Monoclinic Al6C3Te2S from first principles

Al6C3Te2S was modelled from Al2CS (P-4m2) by replacing 66.7% of the S by Te in an ordered pattern.

The DFT code relaxed the cell in r2SCAN, with the DFT code's soft PAW datasets, plane waves to 500 eV, Gaussian smearing of 0.1 eV. A copy was also relaxed with PBEsol and the machine-learned potential PET-OMat-S.

Computing times, on virtual CPUs of a shared Intel Xeon server
Method | k-points | One run
r2SCAN | 7×7×5 | 8.2 min on 4 CPUs
PBEsol | 7×7×5 | 2.3 min on 2 CPUs
PET-OMat-S | n/a | under 1 s on 1 CPU
One run is the wall time to compute the 12-atom cell from scratch, at fixed geometry with those k-points, plus any analysis of its bands, orbitals and charges, which differs between methods.

The formation energy's elemental references include diamond-cubic C and the S8 molecule. The density of states is a broadened average over interpolated bands, and can be 20% or more from the value at the Fermi level itself.

The crystal is monoclinic (C2). Its primitive cell in extended XYZ format, in Å:
12
Lattice="3.5735 -3.5735 0 -3.574 -0.0005 -5.4903 3.5847 3.5847 -5.4971" pbc="T T T"
C 3.569 -3.569 0
C 0.032 0.025 -5.533
C 3.559 -0.021 -5.454
Al -0.02 -1.761 -4.63
Al 3.705 -1.804 -4.518
Al 3.474 1.791 -4.536
Al 5.345 0.031 -6.358
Al -1.78 0.11 -6.451
Al 1.815 -0.121 -6.469
Te 1.815 -1.751 -2.754
Te 1.762 1.769 -8.233
S 1.797 1.787 -2.749

At 0 K, r2SCAN finds no imaginary vibration at the zone centre. Its r2SCAN energy of mixing from Al2CS and Al2CTe in the P-4m2 structure is +32 meV/atom.

Property | r2SCAN | PBEsol | PET-OMat-S
Formation energy (eV/atom) | −0.305 | −0.160 | −0.192
Volume per atom (Å³) | 17.57 | 17.44 | 17.85
Bulk modulus (GPa) | n/a | n/a | 91
Density of states within 0.4 eV of E_F (states/eV per atom) | 0.16 | 0.21 | n/a

It has no band gap in r2SCAN, and the states at the Fermi level are mainly Te p and C p.